Relaxed structures: CoNiO2

In CoNiO2, one Ni atom in 7 was replaced by Fe or Sb. All runs used one cell of 28 atoms, in which the atoms and the lattice relaxed.

CoNiO2 (R-3m), spin-polarized, relaxed in PBE (VASP):
{"group": "R-3m", "cell": {"a": 2.912, "c": 15.143}, "sites": [["Co", "3b", 0, 0, 0.5], ["Ni", "3a", 0, 0, 0], ["O", "6c", 0, 0, 0.2517]]}

Fe substituting for Ni in CoNiO2 (R-3m), 1 in 7, spin-polarized, relaxed in PBE (VASP):
{"group": "R-3", "cell": {"a": 7.693, "c": 15.274}, "sites": [["Co", "3b", 0, 0, 0.5], ["Co", "18f", 0.0504, 0.241, 0.1677], ["Fe", "3a", 0, 0, 0], ["Ni", "18f", 0.0476, 0.2384, 0.6669], ["O", "6c", 0, 0, 0.2519], ["O", "18f", 0.0464, 0.2371, 0.4142], ["O", "18f", 0.0478, 0.237, 0.918]]}

Sb substituting for Ni in CoNiO2 (R-3m), 1 in 7, spin-polarized, relaxed in PBE (VASP):
{"group": "R-3", "cell": {"a": 7.857, "c": 15.302}, "sites": [["Co", "3b", 0, 0, 0.5], ["Co", "18f", 0.0659, 0.8095, 0.1679], ["Ni", "18f", 0.0413, 0.8112, 0.6699], ["O", "6c", 0, 0, 0.2477], ["O", "18f", 0.0404, 0.8096, 0.4109], ["O", "18f", 0.0522, 0.7988, 0.9122], ["Sb", "3a", 0, 0, 0]]}
